Computed properties of ULa2O6 (P-3m1)

ULa2O6 was built from UBi2O6 (P-3m1) by replacing Bi by La.

Our DFT code relaxed the cell in r2SCAN, with our DFT code's soft PAW datasets, plane waves to 500 eV, Gaussian smearing of 0.02 eV. That geometry also served for the hybrid HSE06 (VASP). A copy was also relaxed with PBEsol (our DFT code).

Computing times, on virtual CPUs of a shared AMD EPYC server
Method | k-points | One run
r2SCAN (our DFT code) | 8×8×3 | 34 s on 1 CPU
PBEsol (our DFT code) | 8×8×3 | 15 s on 1 CPU
r2SCAN (our DFT code, second run) | 8×8×3 | 18 s on 1 CPU
MS0 (VASP) | 8×8×3 | not given
DD-RSH-CAM (VASP) | 4×4×2 | not given
HSE06 (VASP) | 4×4×2 | not given
One run is the wall time to compute the 9-atom cell from scratch, at fixed geometry with those k-points, plus any analysis of its bands, orbitals and charges, which differs between methods. One run of DD-RSH-CAM (VASP) leaves out the run for its permittivity. Semilocal runs correct the energies, forces and stresses of HSE06 (VASP) for a coarse k-mesh, and a single run's time leaves them out.

Spin-orbit coupling is left out of the properties listed below, though it is strong in a 5f shell. Spin-orbit coupling splits 5f bands by about 1 eV, so the gaps, masses and densities of states of a method without it are rough. The HSE06 k-mesh is coarse, which can put its gap about 0.05 eV off.

data_ULa2O6
_symmetry_space_group_name_H-M 'P-3m1'
_symmetry_Int_Tables_number 164
_cell_length_a 3.936
_cell_length_b 3.936
_cell_length_c 9.731
_cell_angle_alpha 90
_cell_angle_beta 90
_cell_angle_gamma 120
loop_
_atom_site_label
_atom_site_fract_x
_atom_site_fract_y
_atom_site_fract_z
O1 0.3333 0.6667 0.4106
O2 0.3333 0.6667 0.0408
O3 0 0 0.2052
La1 0.6667 0.3333 0.34
U1 0 0 0

Property | r2SCAN | HSE06 | PBEsol
Band gap (eV) | 2.03 | 3.22 | 1.85
Formation energy (eV/atom) | −3.600 | n/a | −3.387
Volume per atom (Å³) | 14.51 | n/a | 14.18
Mean static permittivity | 24.6 | n/a | 25.4
Bulk modulus (GPa) | n/a | n/a | 144

In r2SCAN the gap is indirect; the valence edge is mainly O p; the conduction edge is mainly U f. The hybrid DD-RSH-CAM in the program VASP disagrees on the band gap, giving 4.24 eV. The machine-learned potential MACE-MPA-0 has no result, as it relaxes the crystal to another structure.

At 0 K, r2SCAN finds no imaginary vibration at the zone centre.